Crystal record: Hf4ZrC5 (I4/m)

The starting structure is a calculated one from the Alexandria database (agm003660424).

The geometry is from r2SCAN (our DFT code, 500 eV cutoff) under symmetry constraints. Values from PBEsol (our DFT code) and the machine-learned potential MACE-MPA-0 follow a separate relaxation.

Computing times, on virtual CPUs of a shared AMD EPYC server
Method | k-points | One run
r2SCAN (our DFT code) | 7×7×7 | 76 s on 1 CPU
r2SCAN (VASP) | 7×7×7 | not given
PBEsol (our DFT code) | 7×7×7 | 49 s on 1 CPU
TASK (VASP) | 7×7×7 | not given
r2SCAN+SOC (our DFT code) | 7×7×7 | 74 s on 2 CPUs
HSE06 (our DFT code) | 7×7×7 | 51 s on 8 CPUs
HISS (our DFT code) | 7×7×7 | 55 s on 8 CPUs
MACE-MPA-0 | n/a | under 1 s on 1 CPU
One run is the wall time to compute the 10-atom cell from scratch, at fixed geometry with those k-points, plus any analysis of its bands, orbitals and charges, which differs between methods.

The formation energy's elemental references include diamond-cubic C. The density of states is a broadened average over interpolated bands, and can be 20% or more from the value at the Fermi level itself.

Tetragonal, I4/m (No. 87), with a = 7.360 Å, c = 4.655 Å
C 2b (0, 0, 1/2), 8h (0.302, 0.101, 0)
Zr 2a (0, 0, 0)
Hf 8h (0.200, 0.400, 0)

Property | r2SCAN | PBEsol | MACE-MPA-0
Formation energy (eV/atom) | −1.125 | −0.991 | −0.996
Volume per atom (Å³) | 12.61 | 12.32 | 12.70
Bulk modulus (GPa) | n/a | 247 | 284
Density of states at E_F (states/eV per atom) | 0.12 | 0.14 | n/a
Shear modulus (GPa) | n/a | 188 | 200
Debye temperature from elasticity (K) | n/a | 572 | 593
Highest phonon at Γ (cm⁻¹) | n/a | 627 | 626

It has no band gap in r2SCAN, and the states at the Fermi level are mainly C p and Hf d. It has none in HSE06 or HISS either.

At 0 K, PBEsol finds no imaginary vibration at the zone centre.